Relaxed structures: MgB2SnO6

The amount of Si in MgB2SnO6 was varied, by putting it in place of one B atom in cells of 40 and 20 atoms. In each cell the atoms and the lattice relaxed.

MgB2SnO6 (R-3), relaxed in r2SCAN (VASP):
{"group": "R-3", "cell": {"a": 4.717, "c": 14.907}, "sites": [["B", "6c", 0, 0, 0.2484], ["Mg", "3a", 0, 0, 0], ["O", "18f", 0.0015, 0.293, 0.2487], ["Sn", "3b", 0, 0, 0.5]]}

Si substituting for B in MgB2SnO6 (R-3), 12.5% Si, relaxed in r2SCAN (VASP):
{"group": "R3", "cell": {"a": 9.526, "c": 15.007}, "sites": [["B", "3a", 0, 0, 0.7514], ["B", "9b", 0.0015, 0.5006, 0.7506], ["B", "9b", 0.1642, 0.3345, 0.5804], ["Mg", "3a", 0, 0, 0.9994], ["Mg", "9b", 0.1711, 0.8246, 0.3331], ["O", "9b", 0.0002, 0.6449, 0.7497], ["O", "9b", 0.002, 0.1456, 0.7503], ["O", "9b", 0.0032, 0.8388, 0.2507], ["O", "9b", 0.0192, 0.3347, 0.581], ["O", "9b", 0.0206, 0.1876, 0.0846], ["O", "9b", 0.0265, 0.839, 0.5811], ["O", "9b", 0.1656, 0.4782, 0.083], ["O", "9b", 0.1701, 0.691, 0.5801], ["Si", "3a", 0, 0, 0.2804], ["Sn", "3a", 0, 0, 0.4991], ["Sn", "9b", 0.002, 0.5028, 0.4986]]}

Si substituting for B in MgB2SnO6 (R-3), 12.5% Si, relaxed in PBE (VASP):
{"group": "R3", "cell": {"a": 9.631, "c": 15.246}, "sites": [["B", "3a", 0, 0, 0.7523], ["B", "9b", 0.1653, 0.335, 0.5805], ["B", "9b", 0.1662, 0.8319, 0.082], ["Mg", "3a", 0, 0, 0.0001], ["Mg", "9b", 0.1727, 0.8241, 0.3336], ["O", "9b", 0.0012, 0.3543, 0.2464], ["O", "9b", 0.0017, 0.1447, 0.7508], ["O", "9b", 0.0049, 0.8409, 0.254], ["O", "9b", 0.0221, 0.6882, 0.084], ["O", "9b", 0.0233, 0.1912, 0.0848], ["O", "9b", 0.026, 0.8366, 0.582], ["O", "9b", 0.1702, 0.6912, 0.5813], ["O", "9b", 0.1722, 0.4829, 0.0758], ["Si", "3a", 0, 0, 0.2826], ["Sn", "3a", 0, 0, 0.5012], ["Sn", "9b", 0.0014, 0.5022, 0.4994]]}

Si substituting for B in MgB2SnO6 (R-3), 25% Si, spin-polarized, relaxed in r2SCAN (VASP):
20
Lattice="4.8356 0 0 -2.4178 4.1878 0 0 2.7918 10.1734" pbc="T T T"
Si 2.418 1.396 1.068
O 3.984 1.355 1.16
O 1.67 2.773 1.16
O -0.819 4.248 1.16
Sn 0 2.792 2.745
O 0.771 1.145 3.922
O 3.023 2.947 3.922
B 2.418 4.188 3.927
O 1.041 4.283 3.922
Mg 0 5.584 5.141
B 0 2.792 6.436
O 1.385 2.803 6.431
O -0.703 3.985 6.431
O 1.735 5.774 6.431
Sn 2.418 4.188 7.581
O 3.065 2.628 8.837
O 0.743 4.408 8.837
O -1.39 5.528 8.837
B 0 5.584 8.83
Mg 0 2.792 10.044

Si substituting for B in MgB2SnO6 (R-3), 25% Si, spin-polarized, relaxed in PBE (VASP):
20
Lattice="4.8879 0 0 -2.444 4.2331 0 0 2.822 10.3378" pbc="T T T"
Si 2.444 1.411 1.093
O 4.025 1.367 1.179
O 1.692 2.802 1.179
O -0.829 4.297 1.179
Sn 0 2.822 2.791
O 0.779 1.15 3.981
O 3.05 2.984 3.981
B 2.444 4.233 3.983
O 1.059 4.333 3.981
Mg 0 5.644 5.219
O 1.393 2.833 6.539
O -0.706 4.023 6.539
O 1.757 5.843 6.539
B 0 2.822 6.551
Sn 2.444 4.233 7.706
O 3.095 2.649 8.979
O 0.747 4.461 8.979
O -1.398 5.589 8.979
B 0 5.644 8.966
Mg 0 2.822 10.206
